Relaxed structures: AlGaB2P4

One point defect at a time was put into AlGaB2P4: Al-on-B antisite (site 1 of 2); Ga-on-B antisite (site 2 of 2); B-on-P antisite (site 2 of 4). The perfect cell has 32 atoms. Its lattice was held, and the atoms relaxed.

AlGaB2P4 (P3m1), relaxed in PBEsol (VASP):
{"group": "P3m1", "cell": {"a": 3.488, "c": 11.899}, "sites": [["Al", "1c", "2/3", "1/3", 0.9969], ["B", "1a", 0, 0, 0.2497], ["B", "1a", 0, 0, 0.7459], ["Ga", "1c", "2/3", "1/3", 0.4964], ["P", "1a", 0, 0, 0.0834], ["P", "1a", 0, 0, 0.5801], ["P", "1c", "2/3", "1/3", 0.3003], ["P", "1c", "2/3", "1/3", 0.7973]]}

A neutral Al-on-B antisite (site 1 of 2) in AlGaB2P4 (P3m1), 32-atom cell, relaxed in PBEsol (VASP):
{"group": "P3m1", "cell": {"a": 6.976, "c": 11.899}, "sites": [["Al", "1b", "1/3", "2/3", 0.2546], ["Al", "1c", "2/3", "1/3", 0.0042], ["Al", "3d", 0.1642, 0.3284, 0], ["B", "1b", "1/3", "2/3", 0.7508], ["B", "3d", 0.3273, 0.1637, 0.2521], ["B", "3d", 0.3338, 0.1669, 0.7505], ["Ga", "1c", "2/3", "1/3", 0.5011], ["Ga", "3d", 0.161, 0.3219, 0.5078], ["P", "1b", "1/3", "2/3", 0.4451], ["P", "1b", "1/3", "2/3", 0.9182], ["P", "1c", "2/3", "1/3", 0.2022], ["P", "1c", "2/3", "1/3", 0.6977], ["P", "3d", 0.1516, 0.3033, 0.1963], ["P", "3d", 0.165, 0.33, 0.7021], ["P", "3d", 0.3327, 0.1663, 0.4179], ["P", "3d", 0.337, 0.1685, 0.9153]]}

A neutral Ga-on-B antisite (site 2 of 2) in AlGaB2P4 (P3m1), 32-atom cell, relaxed in PBEsol (VASP):
{"group": "P3m1", "cell": {"a": 6.976, "c": 11.899}, "sites": [["Al", "1b", "1/3", "2/3", 0.0005], ["Al", "3d", 0.349, 0.1745, 0.0072], ["B", "1a", 0, 0, 0.2535], ["B", "3d", 0, 0.5, 0.2542], ["B", "3d", 0.5033, 0.0066, 0.7472], ["Ga", "1a", 0, 0, 0.7566], ["Ga", "1b", "1/3", "2/3", 0.5037], ["Ga", "3d", 0.3368, 0.1684, 0.5004], ["P", "1a", 0, 0, 0.4203], ["P", "1a", 0, 0, 0.9473], ["P", "1b", "1/3", "2/3", 0.2007], ["P", "1b", "1/3", "2/3", 0.6982], ["P", "3d", 0.0005, 0.5002, 0.9133], ["P", "3d", 0.0027, 0.5013, 0.4186], ["P", "3d", 0.3372, 0.1686, 0.2047], ["P", "3d", 0.3599, 0.18, 0.6941]]}

A neutral B-on-P antisite (site 2 of 4) in AlGaB2P4 (P3m1), 32-atom cell, spin-polarized, relaxed in PBEsol (VASP) (doubtful: the result may have an error that comes from the set-up or the analysis):
{"group": "P3m1", "cell": {"a": 6.976, "c": 11.899}, "sites": [["Al", "1b", "1/3", "2/3", 0.0001], ["Al", "3d", 0.2955, 0.1477, 0.9981], ["B", "1a", 0, 0, 0.2553], ["B", "1a", 0, 0, 0.7629], ["B", "1a", 0, 0, 0.9054], ["B", "3d", 0.5001, 0.0002, 0.2514], ["B", "3d", 0.5003, 0.0006, 0.7531], ["Ga", "1b", "1/3", "2/3", 0.5051], ["Ga", "3d", 0.3349, 0.1674, 0.5072], ["P", "1a", 0, 0, 0.4208], ["P", "1b", "1/3", "2/3", 0.2005], ["P", "1b", "1/3", "2/3", 0.7018], ["P", "3d", 0.3309, 0.1654, 0.1997], ["P", "3d", 0.3325, 0.1663, 0.7034], ["P", "3d", 0.5003, 0.0006, 0.4176], ["P", "3d", 0.5039, 0.0079, 0.919]]}
